Relaxed structures: Mg2Zn2Al

The outermost plane of Mg on both faces of a (100) film of Mg2Zn2Al was replaced by Ca, In or Pb. The film has 20 atoms in its cell. They relaxed, at the in-plane lattice that an earlier step gave it.

A (100) film of Mg2Zn2Al, about 13 Å thick (on the ordered crystal's own axes), relaxed in PBEsol (our DFT code):
20
Lattice="6.5938 0 0 0 4.132 0 0 0 25.1258" pbc="T T F"
Mg 5.354 0 6.68
Zn 0.939 2.066 6.722
Al 3.309 2.066 7.578
Zn 5.717 2.066 8.454
Mg 1.138 0 8.749
Mg 4.417 0 9.792
Zn 2.426 2.066 10.032
Al 0.011 2.066 10.912
Zn 4.183 2.066 11.766
Mg 2.177 0 12.028
Mg 5.474 0 13.098
Zn 0.886 2.066 13.36
Al 3.308 2.066 14.214
Zn 5.723 2.066 15.094
Mg 1.121 0 15.334
Mg 4.435 0 16.377
Zn 2.42 2.066 16.671
Al 0.012 2.066 17.548
Mg 2.057 0 18.446
Zn 4.236 2.066 18.404

A (100) film of Mg2Zn2Al, about 13 Å thick (on the ordered crystal's own axes), relaxed in r2SCAN (VASP):
20
Lattice="6.5938 0 0 0 4.132 0 0 0 25.1258" pbc="T T F"
Mg 5.365 0 6.711
Zn 0.961 2.066 6.742
Al 3.316 2.066 7.6
Zn 5.717 2.066 8.454
Mg 1.134 0 8.764
Mg 4.404 0 9.79
Zn 2.412 2.066 10.044
Al 0.002 2.066 10.911
Zn 4.184 2.066 11.768
Mg 2.177 0 12.029
Mg 5.474 0 13.097
Zn 0.887 2.066 13.358
Al 3.299 2.066 14.215
Zn 5.709 2.066 15.082
Mg 1.107 0 15.336
Mg 4.431 0 16.362
Zn 2.42 2.066 16.672
Al 0.02 2.066 17.526
Mg 2.068 0 18.415
Zn 4.258 2.066 18.384

A (100) film of Mg2Zn2Al, about 13 Å thick (on the ordered crystal's own axes), with Ca for the outermost Mg, relaxed in PBEsol (our DFT code):
20
Lattice="6.5938 0 0 0 4.132 0 0 0 24.7653" pbc="T T F"
Ca 5.223 0 6.074
Zn 1.04 2.066 6.454
Al 3.312 2.066 7.528
Zn 5.795 2.066 8.209
Mg 1.174 0 8.507
Mg 4.435 0 9.583
Zn 2.37 2.066 9.886
Al 6.584 2.066 10.751
Zn 4.171 2.066 11.571
Mg 2.16 0 11.857
Mg 5.457 0 12.908
Zn 0.875 2.066 13.195
Al 3.287 2.066 14.015
Zn 5.667 2.066 14.879
Mg 1.138 0 15.182
Mg 4.471 0 16.258
Zn 2.498 2.066 16.556
Al 0.015 2.066 17.237
Zn 4.337 2.066 18.311
Ca 1.926 0 18.691

A (100) film of Mg2Zn2Al, about 13 Å thick (on the ordered crystal's own axes), with Ca for the outermost Mg, relaxed in r2SCAN (VASP):
20
Lattice="6.5938 0 0 0 4.132 0 0 0 24.7653" pbc="T T F"
Ca 5.205 0 6.044
Zn 1.063 2.066 6.442
Al 3.312 2.066 7.551
Zn 5.802 2.066 8.195
Mg 1.181 0 8.51
Mg 4.432 0 9.587
Zn 2.358 2.066 9.897
Al 6.577 2.066 10.748
Zn 4.174 2.066 11.574
Mg 2.162 0 11.861
Mg 5.459 0 12.904
Zn 0.877 2.066 13.191
Al 3.28 2.066 14.017
Zn 5.655 2.066 14.868
Mg 1.135 0 15.178
Mg 4.478 0 16.255
Zn 2.505 2.066 16.57
Al 0.015 2.066 17.214
Zn 4.36 2.066 18.323
Ca 1.908 0 18.721

A (100) film of Mg2Zn2Al, about 13 Å thick (on the ordered crystal's own axes), with In for the outermost Mg, relaxed in PBEsol (our DFT code):
20
Lattice="6.5938 0 0 0 4.132 0 0 0 24.7653" pbc="T T F"
In 5.35 0 6.392
Zn 0.9 2.066 6.51
Al 3.31 2.066 7.317
Zn 5.721 2.066 8.358
Mg 1.111 0 8.588
Mg 4.394 0 9.596
Zn 2.449 2.066 9.8
Al 0.06 2.066 10.772
Zn 4.19 2.066 11.555
Mg 2.187 0 11.84
Mg 5.483 0 12.925
Zn 0.894 2.066 13.211
Al 3.357 2.066 13.993
Zn 5.746 2.066 14.965
Mg 1.097 0 15.169
Mg 4.408 0 16.177
Zn 2.424 2.066 16.408
Al 0.013 2.066 17.449
Zn 4.197 2.066 18.256
In 2.053 0 18.374

A (100) film of Mg2Zn2Al, about 13 Å thick (on the ordered crystal's own axes), with In for the outermost Mg, relaxed in r2SCAN (VASP):
20
Lattice="6.5938 0 0 0 4.132 0 0 0 24.7653" pbc="T T F"
In 5.361 0 6.37
Zn 0.915 2.066 6.514
Al 3.317 2.066 7.312
Zn 5.715 2.066 8.35
Mg 1.088 0 8.61
Mg 4.388 0 9.588
Zn 2.45 2.066 9.795
Al 0.059 2.066 10.767
Zn 4.191 2.066 11.558
Mg 2.189 0 11.836
Mg 5.486 0 12.929
Zn 0.894 2.066 13.208
Al 3.356 2.066 13.999
Zn 5.747 2.066 14.97
Mg 1.091 0 15.177
Mg 4.385 0 16.155
Zn 2.419 2.066 16.415
Al 0.02 2.066 17.453
Zn 4.212 2.066 18.251
In 2.064 0 18.395

A (100) film of Mg2Zn2Al, about 13 Å thick (on the ordered crystal's own axes), with Pb for the outermost Mg, relaxed in PBEsol (our DFT code):
20
Lattice="6.5938 0 0 0 4.132 0 0 0 24.7653" pbc="T T F"
Pb 5.427 0 6.236
Zn 1.001 2.066 6.546
Al 3.323 2.066 7.422
Zn 5.729 2.066 8.295
Mg 1.11 0 8.591
Mg 4.397 0 9.595
Zn 2.416 2.066 9.852
Al 6.573 2.066 10.713
Zn 4.145 2.066 11.611
Mg 2.144 0 11.839
Mg 5.441 0 12.927
Zn 0.848 2.066 13.154
Al 3.276 2.066 14.053
Zn 5.713 2.066 14.914
Mg 1.1 0 15.171
Mg 4.407 0 16.174
Zn 2.432 2.066 16.47
Al 0.027 2.066 17.344
Zn 4.298 2.066 18.22
Pb 2.131 0 18.53

A (100) film of Mg2Zn2Al, about 13 Å thick (on the ordered crystal's own axes), with Pb for the outermost Mg, relaxed in r2SCAN (VASP):
20
Lattice="6.5938 0 0 0 4.132 0 0 0 24.7653" pbc="T T F"
Pb 5.449 0 6.215
Zn 1.023 2.066 6.543
Al 3.325 2.066 7.429
Zn 5.723 2.066 8.279
Mg 1.094 0 8.605
Mg 4.392 0 9.593
Zn 2.412 2.066 9.85
Al 6.565 2.066 10.703
Zn 4.14 2.066 11.617
Mg 2.143 0 11.835
Mg 5.44 0 12.93
Zn 0.843 2.066 13.148
Al 3.268 2.066 14.062
Zn 5.709 2.066 14.916
Mg 1.095 0 15.172
Mg 4.391 0 16.16
Zn 2.426 2.066 16.486
Al 0.028 2.066 17.337
Zn 4.32 2.066 18.222
Pb 2.152 0 18.551
